Computed properties of Ca4Ag4Bi3Sb (Pm)

This crystal was derived from CaAgSb (Pnma) by replacing 75% of the Sb by Bi in an ordered pattern.

r2SCAN: meta-GGA DFT (our DFT code), gave the structure
PBEsol0: hybrid DFT (our DFT code), relaxed for itself
PBEsol: plane-wave DFT (our DFT code), relaxed for itself
SevenNet-l3i5: machine-learned potential, relaxed for itself

Computing times, on virtual CPUs of a shared AMD EPYC server
Method | k-points | One run
r2SCAN (our DFT code) | 3×5×3 | 91 s on 1 CPU
PBEsol (our DFT code) | 3×5×3 | 60 s on 1 CPU
r2SCAN+D3(BJ)-ATM (our DFT code) | 3×5×3 | 62 s on 1 CPU
TM (VASP) | 3×5×3 | not given
PBEsol0 (our DFT code) | 2×4×2 | 1.7 min on 2 CPUs
HSE06 (our DFT code) | 2×4×2 | 96 s on 2 CPUs
SevenNet-l3i5 | n/a | under 1 s on 1 CPU
One run is the wall time to compute the 12-atom cell from scratch, at fixed geometry with those k-points, plus any analysis of its bands, orbitals and charges, which differs between methods. Semilocal runs correct the energies, forces and stresses of PBEsol0 (our DFT code) and HSE06 (our DFT code) for a coarse k-mesh, and a single run's time leaves them out.

Spin-orbit coupling is left out of the properties listed below, though the crystal holds Bi and Sb. PBEsol0 is a global hybrid on PBEsol. A review of the runs doubts the volume per atom from HSE06 (our DFT code), as the k-mesh, or the interpolation on it, may be too coarse.

data_Ca4Ag4Bi3Sb
_symmetry_space_group_name_H-M 'Pm'
_symmetry_Int_Tables_number 6
_cell_length_a 7.832
_cell_length_b 4.64
_cell_length_c 8.648
_cell_angle_alpha 90
_cell_angle_beta 90.21
_cell_angle_gamma 90
loop_
_atom_site_label
_atom_site_fract_x
_atom_site_fract_y
_atom_site_fract_z
Ca1 0.5272 0.5 0.3048
Ca2 0.4712 0 0.6948
Ca3 0.9716 0 0.807
Ca4 0.0226 0.5 0.1935
Ag1 0.6353 0.5 0.9463
Ag2 0.3822 0 0.0606
Ag3 0.8657 0 0.4323
Ag4 0.1267 0.5 0.5598
Bi1 0.7496 0.5 0.6188
Bi2 0.2485 0 0.381
Sb1 0.7485 0 0.1175
Bi3 0.2511 0.5 0.8837

At 0 K, SevenNet-l3i5 finds no imaginary vibration in a supercell of 24 atoms.

Method | Band gap (eV) | Formation energy (eV/atom) | Volume per atom (Å³)
r2SCAN | 0.00 | −0.677 | 26.19
PBEsol0 | 0.69 | n/a | 25.32
PBEsol | 0.00 | −0.610 | 25.21
SevenNet-l3i5 | n/a | −0.584 | 26.84

It has no band gap in r2SCAN.